Orthorhombic YPb2TaO6 from first principles

The starting structure is that of PbZrO3 (Amm2), with Zr replaced by equal parts of Y and Ta in one ordered arrangement.

The geometry is from PBE (420 eV cutoff) under symmetry constraints. Single-point runs followed with r2SCAN. Values from the machine-learned potential SevenNet-l3i5+D3(BJ) follow a separate relaxation.

Computing times, on virtual CPUs of a shared Intel Xeon (Granite Rapids) server
Method | k-points | One run
PBE | 3×6×6 | 61 s on 1 CPU
r2SCAN | 3×6×6 | 40 s on 1 CPU
SevenNet-l3i5+D3(BJ) | n/a | under 1 s on 1 CPU
One run is the wall time to compute the 10-atom cell from scratch, at fixed geometry with those k-points, plus any analysis of its bands, orbitals and charges, which differs between methods.

Spin-orbit coupling is left out of the properties listed below, though the crystal holds Pb.

data_YPb2TaO6
_symmetry_space_group_name_H-M 'Amm2'
_symmetry_Int_Tables_number 38
_cell_length_a 8.138
_cell_length_b 6.2
_cell_length_c 6.422
_cell_angle_alpha 90
_cell_angle_beta 90
_cell_angle_gamma 90
loop_
_atom_site_label
_atom_site_fract_x
_atom_site_fract_y
_atom_site_fract_z
O1 0 0.281 0.3057
O2 0.2735 0 0.5738
O3 0.5 0.2357 0.3005
Y1 0 0 0.5081
Ta1 0.5 0 0.4779
Pb1 0.2293 0 0.934

Y has 6 O at 2.17 to 2.34 Å; Ta has 4 O at 1.85 to 1.94 Å; Pb has 3 O at 2.34 to 2.45 Å.

At 0 K, PBE finds no imaginary vibration at the zone centre, though SevenNet-l3i5+D3(BJ) finds it unstable against strain.

Property | Method and value
Band gap (eV) | PBE gives 2.84, r2SCAN gives 3.23
Formation energy (eV/atom) | PBE gives −2.316, SevenNet-l3i5+D3(BJ) gives −2.345
Volume per atom (Å³) | PBE gives 16.20, SevenNet-l3i5+D3(BJ) gives 15.74
Bulk modulus (GPa) | PBE gives 67
Harmonic-mean electron mass (m_e) | PBE gives 0.455, r2SCAN gives 0.451
Harmonic-mean hole mass (m_e) | PBE gives 0.77, r2SCAN gives 0.77

In PBE the gap is indirect; the valence edge is mainly O p; the conduction edge is mainly Pb p.